Crystal record: Rh2NiCuAl6 (Amm2)

This crystal was derived from Ru2NiCuAl6 (Amm2; itself made from Ru2Al3 by substitution) by replacing Ru by Rh.

The geometry is from r2SCAN (VASP, 500 eV cutoff) under symmetry constraints. Values from the machine-learned potential PET-OMat-S follow a separate relaxation.

Computing times, on virtual CPUs of a shared Intel Xeon server
Method | k-points | One run
r2SCAN (VASP) | 8×8×8 | not given
r2SCAN (GPAW) | 8×8×8 | 6.7 min on 8 CPUs
PET-OMat-S | n/a | under 1 s on 1 CPU
One run is the wall time to compute the 10-atom cell from scratch, at fixed geometry with those k-points, plus any analysis of its bands, orbitals and charges, which differs between methods.

In a related crystal, the density of states at E_F still moved on a denser k-mesh. The properties listed below are for a state with no moment on Ni. The density of states is a broadened average over interpolated bands, and can be 20% or more from the value at the Fermi level itself.

data_Rh2NiCuAl6
_symmetry_space_group_name_H-M 'Amm2'
_symmetry_Int_Tables_number 38
_cell_length_a 4.361
_cell_length_b 4.362
_cell_length_c 14.077
_cell_angle_alpha 90
_cell_angle_beta 90
_cell_angle_gamma 90
loop_
_atom_site_label
_atom_site_fract_x
_atom_site_fract_y
_atom_site_fract_z
Al1 0 0 0.9979
Al2 0 0 0.1944
Al3 0 0 0.8064
Al4 0.5 0 0.4993
Al5 0.5 0 0.695
Al6 0.5 0 0.3099
Ni1 0 0 0.3954
Cu1 0.5 0 0.1017
Rh1 0 0 0.6046
Rh2 0.5 0 0.8954

Property | r2SCAN | PET-OMat-S
Formation energy (eV/atom) | −0.643 | −0.589
Volume per atom (Å³) | 13.39 | 13.74
Density of states at E_F (states/eV per atom) | 0.30 | n/a

It has no band gap in r2SCAN.

At 0 K, PET-OMat-S finds it unstable, with imaginary vibration at the zone centre (down to 49i cm⁻¹).